Relaxed structures: Hf3CrN4

In Hf3CrN4, every Hf atom was replaced by V, Nb or Mo. Each began in the structure of Hf3CrN4, and the atoms and the lattice relaxed within its symmetry.

Hf3CrN4 (R-3m), spin-polarized, relaxed in r2SCAN (VASP):
{"group": "R-3m", "cell": {"a": 3.156, "c": 30.135}, "sites": [["Cr", "3b", 0, 0, 0.5], ["Hf", "3a", 0, 0, 0], ["Hf", "6c", 0, 0, 0.2463], ["N", "6c", 0, 0, 0.1292], ["N", "6c", 0, 0, 0.378]]}

Nb3CrN4 (R-3m), spin-polarized, unstable to distortion according to a learned potential, relaxed in PBEsol (VASP):
{"group": "R-3m", "cell": {"a": 3.061, "c": 29.508}, "sites": [["Cr", "3b", 0, 0, 0.5], ["N", "6c", 0, 0, 0.1301], ["N", "6c", 0, 0, 0.3767], ["Nb", "3a", 0, 0, 0], ["Nb", "6c", 0, 0, 0.2471]]}

Nb3CrN4 (R-3m), spin-polarized, unstable to distortion according to a learned potential, relaxed in r2SCAN (VASP):
{"group": "R-3m", "cell": {"a": 3.079, "c": 30.185}, "sites": [["Cr", "3b", 0, 0, 0.5], ["N", "6c", 0, 0, 0.1286], ["N", "6c", 0, 0, 0.3755], ["Nb", "3a", 0, 0, 0], ["Nb", "6c", 0, 0, 0.2493]]}

Mo3CrN4 (R-3m), spin-polarized, unstable to distortion according to a learned potential, relaxed in r2SCAN (VASP):
{"group": "R-3m", "cell": {"a": 2.861, "c": 33.127}, "sites": [["Cr", "3b", 0, 0, 0.5], ["Mo", "3a", 0, 0, 0], ["Mo", "6c", 0, 0, 0.2461], ["N", "6c", 0, 0, 0.1297], ["N", "6c", 0, 0, 0.3763]]}

Nb3CrN4 (R-3m), held on the lattice of Hf3CrN4, spin-polarized, relaxed in PBEsol (VASP):
{"group": "R-3m", "cell": {"a": 3.147, "c": 29.566}, "sites": [["Cr", "3b", 0, 0, 0.5], ["N", "6c", 0, 0, 0.1291], ["N", "6c", 0, 0, 0.3763], ["Nb", "3a", 0, 0, 0], ["Nb", "6c", 0, 0, 0.248]]}

Nb3CrN4 (R-3m), held on the lattice of Hf3CrN4, spin-polarized, relaxed in r2SCAN (VASP):
{"group": "R-3m", "cell": {"a": 3.156, "c": 30.135}, "sites": [["Cr", "3b", 0, 0, 0.5], ["N", "6c", 0, 0, 0.1277], ["N", "6c", 0, 0, 0.3753], ["Nb", "3a", 0, 0, 0], ["Nb", "6c", 0, 0, 0.25]]}
